Relaxed structures: Cu2ZnGeSe4

In Cu2ZnGeSe4, a fraction x of the Zn atoms was replaced by Cd. Every composition used one cell of 16 atoms with 2 of these sites, and the atoms and the lattice relaxed.

Cu2ZnGeSe4 (Fmm2), relaxed in PBEsol (Quantum ESPRESSO):
{"group": "Fmm2", "cell": {"a": 7.855, "b": 7.862, "c": 11.067}, "sites": [["Cu", "8b", 0.25, 0.25, 0.25], ["Ge", "4a", 0, 0, 0.5], ["Se", "8c", 0, 0.2467, 0.3692], ["Se", "8d", 0.2467, 0, 0.6309], ["Zn", "4a", 0, 0, 0]]}

Cu2ZnGeSe4 (Fmm2), relaxed in AM05 (VASP):
{"group": "Fmm2", "cell": {"a": 7.888, "b": 7.894, "c": 11.126}, "sites": [["Cu", "8b", 0.25, 0.25, 0.25], ["Ge", "4a", 0, 0, 0.5], ["Se", "8c", 0, 0.2465, 0.3693], ["Se", "8d", 0.2466, 0, 0.6308], ["Zn", "4a", 0, 0, 0]]}

Cu2ZnGeSe4 (Fmm2), relaxed in BEEF-vdW (VASP):
{"group": "Fmm2", "cell": {"a": 8.063, "b": 8.067, "c": 11.423}, "sites": [["Cu", "8b", 0.25, 0.25, 0.25], ["Ge", "4a", 0, 0, 0.4999], ["Se", "8c", 0, 0.2449, 0.371], ["Se", "8d", 0.2448, 0, 0.629], ["Zn", "4a", 0, 0, 0]]}

Cu4ZnCdGe2Se8 (Amm2), relaxed in PBEsol (Quantum ESPRESSO):
{"group": "Amm2", "cell": {"a": 7.99, "b": 7.975, "c": 11.047}, "sites": [["Cd", "2a", 0, 0, 0.9995], ["Cu", "8f", 0.255, 0.2454, 0.2498], ["Ge", "2a", 0, 0, 0.5027], ["Ge", "2b", 0.5, 0, 0.9974], ["Se", "4c", 0.246, 0, 0.3707], ["Se", "4c", 0.2668, 0, 0.8615], ["Se", "4d", 0, 0.235, 0.64], ["Se", "4e", 0.5, 0.244, 0.1284], ["Zn", "2b", 0.5, 0, 0.5002]]}

Cu4ZnCdGe2Se8 (Amm2), relaxed in AM05 (VASP):
{"group": "Amm2", "cell": {"a": 8.019, "b": 8.007, "c": 11.111}, "sites": [["Cd", "2a", 0, 0, 0.9995], ["Cu", "8f", 0.2549, 0.2456, 0.2498], ["Ge", "2a", 0, 0, 0.5027], ["Ge", "2b", 0.5, 0, 0.9975], ["Se", "4c", 0.2459, 0, 0.3707], ["Se", "4c", 0.2667, 0, 0.8617], ["Se", "4d", 0, 0.2351, 0.6397], ["Se", "4e", 0.5, 0.2439, 0.1283], ["Zn", "2b", 0.5, 0, 0.5002]]}

Cu4ZnCdGe2Se8 (Amm2), relaxed in BEEF-vdW (VASP):
{"group": "Amm2", "cell": {"a": 8.208, "b": 8.194, "c": 11.385}, "sites": [["Cd", "2a", 0, 0, 0.9997], ["Cu", "8f", 0.2552, 0.2457, 0.2498], ["Ge", "2a", 0, 0, 0.5029], ["Ge", "2b", 0.5, 0, 0.9973], ["Se", "4c", 0.244, 0, 0.3723], ["Se", "4c", 0.2685, 0, 0.8636], ["Se", "4d", 0, 0.2332, 0.638], ["Se", "4e", 0.5, 0.2422, 0.1265], ["Zn", "2b", 0.5, 0, 0.4998]]}

Cu2CdGeSe4 (Fmm2), relaxed in r2SCAN (VASP):
{"group": "Fmm2", "cell": {"a": 8.169, "b": 8.171, "c": 11.082}, "sites": [["Cd", "4a", 0, 0, 0.9999], ["Cu", "8b", 0.25, 0.25, 0.2499], ["Ge", "4a", 0, 0, 0.5001], ["Se", "8c", 0, 0.2302, 0.3648], ["Se", "8d", 0.2304, 0, 0.6354]]}

Cu2CdGeSe4 (Fmm2), relaxed in PBEsol (Quantum ESPRESSO):
{"group": "Fmm2", "cell": {"a": 8.109, "b": 8.114, "c": 11.0}, "sites": [["Cd", "4a", 0, 0, 0.0001], ["Cu", "8b", 0.25, 0.25, 0.25], ["Ge", "4a", 0, 0, 0.4999], ["Se", "8c", 0, 0.2326, 0.3629], ["Se", "8d", 0.2325, 0, 0.6371]]}

Cu2CdGeSe4 (Fmm2), relaxed in AM05 (VASP):
{"group": "Fmm2", "cell": {"a": 8.137, "b": 8.14, "c": 11.076}, "sites": [["Cd", "4a", 0, 0, 0.0001], ["Cu", "8b", 0.25, 0.25, 0.25], ["Ge", "4a", 0, 0, 0.4999], ["Se", "8c", 0, 0.2327, 0.3631], ["Se", "8d", 0.2325, 0, 0.6369]]}

Cu2CdGeSe4 (Fmm2), relaxed in BEEF-vdW (VASP):
{"group": "Fmm2", "cell": {"a": 8.338, "b": 8.342, "c": 11.328}, "sites": [["Cd", "4a", 0, 0, 0.0001], ["Cu", "8b", 0.25, 0.25, 0.2501], ["Ge", "4a", 0, 0, 0.4999], ["Se", "8c", 0, 0.2307, 0.3649], ["Se", "8d", 0.2306, 0, 0.635]]}
